Relaxed structures: Cu2GaAlTe4

A uniaxial stress strained Cu2GaAlTe4 along [100]. Positive strain is tensile. The atoms and the rest of the lattice relaxed, so that the only stress is the imposed one.

Cu2GaAlTe4 (I-4), -1.2% uniaxial strain along [100], relaxed in PBE (VASP):
{"group": "C2", "cell": {"a": 8.591, "b": 12.195, "c": 6.025, "beta": 134.53}, "sites": [["Al", "2b", 0, 0.2498, 0.5], ["Cu", "2a", 0, 0, 0], ["Cu", "2b", 0, 0.7502, 0.5], ["Ga", "2a", 0, 0.5, 0], ["Te", "4c", 0.2393, 0.8743, 0.4878], ["Te", "4c", 0.2488, 0.1257, 0.0104]]}

Cu2GaAlTe4 (I-4), +1.2% uniaxial strain along [100], relaxed in PBE (VASP):
{"group": "C2", "cell": {"a": 8.658, "b": 12.091, "c": 6.073, "beta": 134.54}, "sites": [["Al", "2b", 0, 0.7502, 0.5], ["Cu", "2a", 0, 0, 0], ["Cu", "2b", 0, 0.2498, 0.5], ["Ga", "2a", 0, 0.4999, 0], ["Te", "4c", 0.2398, 0.1258, 0.4883], ["Te", "4c", 0.2487, 0.8742, 0.0099]]}

Cu2GaAlTe4 (I-4), +2.4% uniaxial strain along [100], relaxed in PBE (VASP):
{"group": "C2", "cell": {"a": 8.693, "b": 12.041, "c": 6.049, "beta": 134.09}, "sites": [["Al", "2b", 0, 0.7504, 0.5], ["Cu", "2a", 0, 0.0001, 0], ["Cu", "2b", 0, 0.2497, 0.5], ["Ga", "2a", 0, 0.4999, 0], ["Te", "4c", 0.2406, 0.1258, 0.4889], ["Te", "4c", 0.2488, 0.8742, 0.0103]]}

Cu2GaAlTe4 (I-4), +2.4% uniaxial strain along [100], other dimensions held, relaxed in PBE (VASP):
{"group": "C2", "cell": {"a": 8.728, "b": 12.142, "c": 6.098, "beta": 134.32}, "sites": [["Al", "2b", 0, 0.2497, 0.5], ["Cu", "2a", 0, 0, 0], ["Cu", "2b", 0, 0.7502, 0.5], ["Ga", "2a", 0, 0.5001, 0], ["Te", "4c", 0.2406, 0.8741, 0.9923], ["Te", "4c", 0.2486, 0.1258, 0.4877]]}
